Relaxed structures: MnZn5O6

The amount of Ga in MnZn5O6 was varied, by putting it in place of one Zn atom (site 4 of 5) in cells of 36 and 12 atoms. In each cell the atoms and the lattice relaxed.

MnZn5O6 (P3m1), spin-polarized, relaxed in PBE (Quantum ESPRESSO):
{"group": "P3m1", "cell": {"a": 3.299, "c": 15.958}, "sites": [["Mn", "1b", "1/3", "2/3", 0.334], ["O", "1b", "1/3", "2/3", 0.125], ["O", "1b", "1/3", "2/3", 0.4619], ["O", "1b", "1/3", "2/3", 0.7944], ["O", "1c", "2/3", "1/3", 0.29], ["O", "1c", "2/3", "1/3", 0.6286], ["O", "1c", "2/3", "1/3", 0.9598], ["Zn", "1b", "1/3", "2/3", 0.6689], ["Zn", "1b", "1/3", "2/3", 0.9981], ["Zn", "1c", "2/3", "1/3", 0.1624], ["Zn", "1c", "2/3", "1/3", 0.5039], ["Zn", "1c", "2/3", "1/3", 0.8337]]}

Ga substituting for Zn (site 4 of 5) in MnZn5O6 (P3m1), 6.67% Ga, spin-polarized, relaxed in PBE (Quantum ESPRESSO):
{"group": "P31m", "cell": {"a": 5.717, "c": 16.046}, "sites": [["Ga", "1a", 0, 0, 0.8342], ["Mn", "3c", 0, 0.3339, 0.3356], ["O", "1a", 0, 0, 0.2893], ["O", "1a", 0, 0, 0.6283], ["O", "1a", 0, 0, 0.9528], ["O", "2b", "1/3", "2/3", 0.2885], ["O", "2b", "1/3", "2/3", 0.6304], ["O", "2b", "1/3", "2/3", 0.958], ["O", "3c", 0, 0.3168, 0.7954], ["O", "3c", 0, 0.3322, 0.1234], ["O", "3c", 0, 0.3341, 0.4639], ["Zn", "1a", 0, 0, 0.1651], ["Zn", "1a", 0, 0, 0.5022], ["Zn", "2b", "1/3", "2/3", 0.1642], ["Zn", "2b", "1/3", "2/3", 0.5035], ["Zn", "2b", "1/3", "2/3", 0.8343], ["Zn", "3c", 0, 0.332, 0.6656], ["Zn", "3c", 0, 0.3369, 0.0001]]}

Ga substituting for Zn (site 4 of 5) in MnZn5O6 (P3m1), 20% Ga, spin-polarized, relaxed in PBE (Quantum ESPRESSO):
12
Lattice="1.6623 0 2.8792 1.6623 0 -2.8792 0 16.0855 0" pbc="T T T"
Zn 1.662 0.04 -0.96
O 1.662 1.994 -0.96
Mn 1.662 5.395 -0.96
O 1.662 7.466 -0.96
Zn 1.662 10.629 -0.96
O 1.662 12.843 -0.96
Zn 1.662 2.667 0.96
O 1.662 4.655 0.96
Zn 1.662 8.055 0.96
O 1.662 10.123 0.96
Ga 1.662 13.436 0.96
O 1.662 15.358 0.96
